Sc3In4GaBAl3N12 (P3)

Sc3In4GaBAl3N12 was derived from ScGa2AlN4 (P3m1; itself made from AlN by substitution) by replacing 16.7% of the Ga by B in an ordered pattern, then replacing 80% of the Ga by In in an ordered pattern.

How was it computed?
r2SCAN: meta-GGA DFT (our DFT code), gave the structure
HSE06: hybrid DFT (VASP), at the r2SCAN geometry
PBEsol: plane-wave DFT (our DFT code), relaxed for itself

Computing times, on virtual CPUs of a shared Intel Xeon (Granite Rapids) server
Method | k-points | One run
r2SCAN (our DFT code) | 4×4×2 | 1.9 min on 1 CPU
r2SCAN (VASP) | 4×4×2 | not given
PBEsol (our DFT code) | 4×4×2 | 62 s on 1 CPU
r2SCAN+D3(BJ)-ATM (our DFT code) | 4×4×2 | 49 s on 1 CPU
HSE06 (VASP) | 3×3×1 | not given
One run is the wall time to compute the 24-atom cell from scratch, at fixed geometry with those k-points, plus any analysis of its bands, orbitals and charges, which differs between methods.

What does the calculation predict?
Band gap (eV): r2SCAN gives 1.69, HSE06 gives 2.40, PBEsol gives 1.31
Formation energy (eV/atom): r2SCAN gives −0.912, PBEsol gives −0.813
Volume per atom (Å³): r2SCAN gives 12.59, PBEsol gives 12.49
Bulk modulus (GPa): PBEsol gives 165

In r2SCAN the gap is direct in this ordered cell; the valence edge is mainly N p; the conduction edge is mainly N s and In s.

What is known of its stability?
At 0 K, PBEsol finds no imaginary vibration at the zone centre. Its r2SCAN energy of mixing from Sc3Ga5BAl3N12 and Sc3In5BAl3N12 in the P31m structure is −6 meV/atom.

Where are the atoms?
Trigonal, P3 (No. 143), with a = 5.735 Å, c = 10.606 Å
N 1c (2/3, 1/3, 0.4276), 1a (0, 0, 0.4576), 1b (1/3, 2/3, 0.4517), 3d (0.4037, 0.3331, 0.2054), 1c (2/3, 1/3, 0.9370), 1a (0, 0, 0.9493), 1b (1/3, 2/3, 0.9296), 3d (0.0215, 0.6655, 0.6720)
Al 3d (0.0003, 0.6624, 0.4940)
Sc 3d (0.6614, 0.0045, 0.0063)
B 1c (2/3, 1/3, 0.2635)
In 1a (0, 0, 0.2561), 1b (1/3, 2/3, 0.2538), 1c (2/3, 1/3, 0.7391), 1a (0, 0, 0.7420)
Ga 1b (1/3, 2/3, 0.7395)